Relaxed structures: TaNbW2

Hydrostatic pressure was applied to TaNbW2. The atoms and the lattice relaxed at each pressure.

TaNbW2 (F-43m), at 3 GPa, relaxed in PBEsol (VASP):
{"group": "F-43m", "cell": {"a": 6.387}, "sites": [["Nb", "4d", 0.25, 0.25, 0.75], ["Ta", "4a", 0, 0, 0], ["W", "4b", 0, 0, 0.5], ["W", "4c", 0.25, 0.25, 0.25]]}

TaNbW2 (F-43m), at 6 GPa, relaxed in PBEsol (VASP):
{"group": "F-43m", "cell": {"a": 6.364}, "sites": [["Nb", "4d", 0.25, 0.25, 0.75], ["Ta", "4a", 0, 0, 0], ["W", "4b", 0, 0, 0.5], ["W", "4c", 0.25, 0.25, 0.25]]}

TaNbW2 (F-43m), at 12 GPa, relaxed in PBEsol (VASP):
{"group": "F-43m", "cell": {"a": 6.32}, "sites": [["Nb", "4d", 0.25, 0.25, 0.75], ["Ta", "4a", 0, 0, 0], ["W", "4b", 0, 0, 0.5], ["W", "4c", 0.25, 0.25, 0.25]]}
